Relaxed structures: ZnSiAs2

Biaxial strain was applied to ZnSiAs2 in the (11-20) plane. Positive strain is tensile. Indices refer to the conventional cell of the ordered crystal (R3m). The atoms and the rest of the lattice relaxed, so that the only stress is the imposed one.

ZnSiAs2 (R3m), relaxed in SG4 (VASP):
{"group": "R3m", "cell": {"a": 3.942, "c": 19.157}, "sites": [["As", "3a", 0, 0, 0.1307], ["As", "3a", 0, 0, 0.6346], ["Si", "3a", 0, 0, 0.5149], ["Zn", "3a", 0, 0, 0.0001]]}

ZnSiAs2 (R3m), relaxed in HSE12 (our DFT code):
{"group": "R3m", "cell": {"a": 3.958, "c": 19.354}, "sites": [["As", "3a", 0, 0, 0.3667], ["As", "3a", 0, 0, 0.8681], ["Si", "3a", 0, 0, 0.4842], ["Zn", "3a", 0, 0, 0.0006]]}

ZnSiAs2 (R3m), relaxed in optB88-vdW (CP2K):
{"group": "R3m", "cell": {"a": 4.026, "c": 19.584}, "sites": [["As", "3a", 0, 0, 0.3658], ["As", "3a", 0, 0, 0.8688], ["Si", "3a", 0, 0, 0.4846], ["Zn", "3a", 0, 0, 0.0006]]}

ZnSiAs2 (R3m), -2% biaxial strain in the (11-20) plane, relaxed in r2SCAN (our DFT code):
{"group": "Cm", "cell": {"a": 6.716, "b": 4.021, "c": 6.684, "beta": 109.57}, "sites": [["As", "2a", 0.3674, 0, 0.0955], ["As", "2a", 0.3709, 0.5, 0.6068], ["Si", "2a", 0.4849, 0, 0.4556], ["Zn", "2a", 0.4965, 0.5, 0.0012]]}

ZnSiAs2 (R3m), -2% biaxial strain in the (11-20) plane, relaxed in PBEsol (our DFT code):
{"group": "Cm", "cell": {"a": 6.699, "b": 4.019, "c": 6.651, "beta": 109.62}, "sites": [["As", "2a", 0.3667, 0, 0.0927], ["As", "2a", 0.3719, 0.5, 0.6082], ["Si", "2a", 0.485, 0, 0.4566], ["Zn", "2a", 0.4962, 0.5, 0.0016]]}

ZnSiAs2 (R3m), -2% biaxial strain in the (11-20) plane, relaxed in SG4 (VASP):
{"group": "Cm", "cell": {"a": 6.691, "b": 4.02, "c": 6.644, "beta": 109.62}, "sites": [["As", "2a", 0.3667, 0, 0.0924], ["As", "2a", 0.372, 0.5, 0.608], ["Si", "2a", 0.4849, 0, 0.4567], ["Zn", "2a", 0.4961, 0.5, 0.0019]]}

ZnSiAs2 (R3m), -2% biaxial strain in the (11-20) plane, relaxed in HSE06 (our DFT code):
{"group": "Cm", "cell": {"a": 6.734, "b": 4.027, "c": 6.715, "beta": 109.53}, "sites": [["As", "2a", 0.368, 0, 0.0968], ["As", "2a", 0.3698, 0.5, 0.6053], ["Si", "2a", 0.4847, 0, 0.4548], ["Zn", "2a", 0.4972, 0.5, 0.0022]]}

ZnSiAs2 (R3m), -2% biaxial strain in the (11-20) plane, relaxed in HSE12 (our DFT code):
{"group": "Cm", "cell": {"a": 6.718, "b": 4.014, "c": 6.708, "beta": 109.5}, "sites": [["As", "2a", 0.3681, 0, 0.0973], ["As", "2a", 0.3696, 0.5, 0.6052], ["Si", "2a", 0.4846, 0, 0.4545], ["Zn", "2a", 0.4974, 0.5, 0.0021]]}

ZnSiAs2 (R3m), -1% biaxial strain in the (11-20) plane, relaxed in r2SCAN (our DFT code):
{"group": "Cm", "cell": {"a": 6.784, "b": 3.99, "c": 6.752, "beta": 109.57}, "sites": [["As", "2a", 0.3666, 0, 0.097], ["As", "2a", 0.37, 0.5, 0.6066], ["Si", "2a", 0.4849, 0, 0.4546], ["Zn", "2a", 0.4981, 0.5, 0.0008]]}

ZnSiAs2 (R3m), -1% biaxial strain in the (11-20) plane, relaxed in PBEsol (our DFT code):
{"group": "Cm", "cell": {"a": 6.767, "b": 3.982, "c": 6.719, "beta": 109.62}, "sites": [["As", "2a", 0.3661, 0, 0.0945], ["As", "2a", 0.3705, 0.5, 0.6082], ["Si", "2a", 0.485, 0, 0.4558], ["Zn", "2a", 0.4982, 0.5, 0.0006]]}

ZnSiAs2 (R3m), -1% biaxial strain in the (11-20) plane, relaxed in SG4 (VASP):
{"group": "Cm", "cell": {"a": 6.759, "b": 3.98, "c": 6.711, "beta": 109.62}, "sites": [["As", "2a", 0.3661, 0, 0.0943], ["As", "2a", 0.3705, 0.5, 0.6081], ["Si", "2a", 0.485, 0, 0.456], ["Zn", "2a", 0.4981, 0.5, 0.0007]]}

ZnSiAs2 (R3m), -1% biaxial strain in the (11-20) plane, relaxed in HSE06 (our DFT code):
{"group": "Cm", "cell": {"a": 6.803, "b": 3.996, "c": 6.783, "beta": 109.53}, "sites": [["As", "2a", 0.3673, 0, 0.0982], ["As", "2a", 0.3689, 0.5, 0.6051], ["Si", "2a", 0.4845, 0, 0.4537], ["Zn", "2a", 0.499, 0.5, 0.002]]}

ZnSiAs2 (R3m), -1% biaxial strain in the (11-20) plane, relaxed in HSE12 (our DFT code):
{"group": "Cm", "cell": {"a": 6.787, "b": 3.986, "c": 6.776, "beta": 109.5}, "sites": [["As", "2a", 0.3674, 0, 0.0988], ["As", "2a", 0.3688, 0.5, 0.6049], ["Si", "2a", 0.4845, 0, 0.4535], ["Zn", "2a", 0.499, 0.5, 0.0019]]}

ZnSiAs2 (R3m), +1% biaxial strain in the (11-20) plane, relaxed in r2SCAN (our DFT code):
{"group": "Cm", "cell": {"a": 6.921, "b": 3.926, "c": 6.889, "beta": 109.57}, "sites": [["As", "2a", 0.132, 0, 0.3942], ["As", "2a", 0.1345, 0.5, 0.9001], ["Si", "2a", 0.0156, 0.5, 0.547], ["Zn", "2a", 0.4982, 0.5, 0.9996]]}

ZnSiAs2 (R3m), +1% biaxial strain in the (11-20) plane, relaxed in PBEsol (our DFT code):
{"group": "Cm", "cell": {"a": 6.904, "b": 3.913, "c": 6.855, "beta": 109.62}, "sites": [["As", "2a", 0.1315, 0, 0.3923], ["As", "2a", 0.1354, 0.5, 0.9023], ["Si", "2a", 0.0149, 0.5, 0.5455], ["Zn", "2a", 0.4985, 0.5, 0.0007]]}

ZnSiAs2 (R3m), +1% biaxial strain in the (11-20) plane, relaxed in SG4 (VASP):
{"group": "Cm", "cell": {"a": 6.896, "b": 3.906, "c": 6.847, "beta": 109.62}, "sites": [["As", "2a", 0.1317, 0, 0.3924], ["As", "2a", 0.1354, 0.5, 0.9022], ["Si", "2a", 0.0148, 0.5, 0.5453], ["Zn", "2a", 0.4985, 0.5, 0.001]]}

ZnSiAs2 (R3m), +1% biaxial strain in the (11-20) plane, relaxed in HSE06 (our DFT code):
{"group": "Cm", "cell": {"a": 6.94, "b": 3.941, "c": 6.92, "beta": 109.53}, "sites": [["As", "2a", 0.1325, 0, 0.3962], ["As", "2a", 0.134, 0.5, 0.899], ["Si", "2a", 0.0161, 0.5, 0.548], ["Zn", "2a", 0.4977, 0.5, 0.9978]]}

ZnSiAs2 (R3m), +1% biaxial strain in the (11-20) plane, relaxed in HSE12 (our DFT code):
{"group": "Cm", "cell": {"a": 6.924, "b": 3.934, "c": 6.913, "beta": 109.5}, "sites": [["As", "2a", 0.1326, 0, 0.3965], ["As", "2a", 0.1338, 0.5, 0.8985], ["Si", "2a", 0.0162, 0.5, 0.5482], ["Zn", "2a", 0.4977, 0.5, 0.9977]]}

ZnSiAs2 (R3m), +2% biaxial strain in the (11-20) plane, relaxed in r2SCAN (our DFT code):
{"group": "Cm", "cell": {"a": 6.99, "b": 3.899, "c": 6.957, "beta": 109.57}, "sites": [["As", "2a", 0.1326, 0, 0.395], ["As", "2a", 0.1351, 0.5, 0.8989], ["Si", "2a", 0.0159, 0.5, 0.5477], ["Zn", "2a", 0.4966, 0.5, 0.9993]]}

ZnSiAs2 (R3m), +2% biaxial strain in the (11-20) plane, relaxed in PBEsol (our DFT code):
{"group": "Cm", "cell": {"a": 6.972, "b": 3.881, "c": 6.922, "beta": 109.62}, "sites": [["As", "2a", 0.1323, 0, 0.3928], ["As", "2a", 0.1361, 0.5, 0.9009], ["Si", "2a", 0.0149, 0.5, 0.5461], ["Zn", "2a", 0.497, 0.5, 0.0011]]}

ZnSiAs2 (R3m), +2% biaxial strain in the (11-20) plane, relaxed in SG4 (VASP):
{"group": "Cm", "cell": {"a": 6.964, "b": 3.871, "c": 6.915, "beta": 109.62}, "sites": [["As", "2a", 0.1326, 0, 0.3929], ["As", "2a", 0.1361, 0.5, 0.9006], ["Si", "2a", 0.0147, 0.5, 0.5458], ["Zn", "2a", 0.4969, 0.5, 0.0016]]}

ZnSiAs2 (R3m), +2% biaxial strain in the (11-20) plane, relaxed in HSE06 (our DFT code):
{"group": "Cm", "cell": {"a": 7.009, "b": 3.919, "c": 6.989, "beta": 109.53}, "sites": [["As", "2a", 0.1334, 0, 0.3971], ["As", "2a", 0.1343, 0.5, 0.8978], ["Si", "2a", 0.0167, 0.5, 0.5488], ["Zn", "2a", 0.4959, 0.5, 0.9973]]}

ZnSiAs2 (R3m), +2% biaxial strain in the (11-20) plane, relaxed in HSE12 (our DFT code):
{"group": "Cm", "cell": {"a": 6.993, "b": 3.914, "c": 6.982, "beta": 109.5}, "sites": [["As", "2a", 0.1335, 0, 0.3975], ["As", "2a", 0.134, 0.5, 0.8974], ["Si", "2a", 0.0168, 0.5, 0.5491], ["Zn", "2a", 0.496, 0.5, 0.997]]}

ZnSiAs2 (R3m), +2% biaxial strain in the (11-20) plane, relaxed in optB88-vdW (CP2K):
{"group": "Cm", "cell": {"a": 7.113, "b": 3.964, "c": 7.068, "beta": 109.6}, "sites": [["As", "2a", 0.1327, 0, 0.3949], ["As", "2a", 0.1355, 0.5, 0.8999], ["Si", "2a", 0.0159, 0.5, 0.5475], ["Zn", "2a", 0.4962, 0.5, 0.9987]]}

ZnSiAs2 (R3m), +2% biaxial strain in the (11-20) plane, other dimensions held, relaxed in r2SCAN (our DFT code):
{"group": "Cm", "cell": {"a": 6.99, "b": 3.956, "c": 6.957, "beta": 109.57}, "sites": [["As", "2a", 0.1323, 0, 0.3954], ["As", "2a", 0.1345, 0.5, 0.8997], ["Si", "2a", 0.016, 0.5, 0.548], ["Zn", "2a", 0.4975, 0.5, 0.9977]]}

ZnSiAs2 (R3m), +2% biaxial strain in the (11-20) plane, other dimensions held, relaxed in PBEsol (our DFT code):
{"group": "Cm", "cell": {"a": 6.972, "b": 3.946, "c": 6.922, "beta": 109.62}, "sites": [["As", "2a", 0.1318, 0, 0.3933], ["As", "2a", 0.1353, 0.5, 0.902], ["Si", "2a", 0.0153, 0.5, 0.5464], ["Zn", "2a", 0.4979, 0.5, 0.9993]]}

ZnSiAs2 (R3m), +2% biaxial strain in the (11-20) plane, other dimensions held, relaxed in SG4 (VASP):
{"group": "Cm", "cell": {"a": 6.964, "b": 3.942, "c": 6.915, "beta": 109.62}, "sites": [["As", "2a", 0.1318, 0, 0.3934], ["As", "2a", 0.1353, 0.5, 0.9018], ["Si", "2a", 0.0151, 0.5, 0.5462], ["Zn", "2a", 0.498, 0.5, 0.9995]]}

ZnSiAs2 (R3m), +2% biaxial strain in the (11-20) plane, other dimensions held, relaxed in HSE06 (our DFT code):
{"group": "Cm", "cell": {"a": 7.009, "b": 3.967, "c": 6.989, "beta": 109.53}, "sites": [["As", "2a", 0.1331, 0, 0.3976], ["As", "2a", 0.1339, 0.5, 0.8985], ["Si", "2a", 0.0166, 0.5, 0.549], ["Zn", "2a", 0.4967, 0.5, 0.9958]]}

ZnSiAs2 (R3m), +2% biaxial strain in the (11-20) plane, other dimensions held, relaxed in HSE12 (our DFT code):
{"group": "Cm", "cell": {"a": 6.993, "b": 3.958, "c": 6.982, "beta": 109.5}, "sites": [["As", "2a", 0.1332, 0, 0.3979], ["As", "2a", 0.1337, 0.5, 0.8981], ["Si", "2a", 0.0167, 0.5, 0.5492], ["Zn", "2a", 0.4967, 0.5, 0.9957]]}
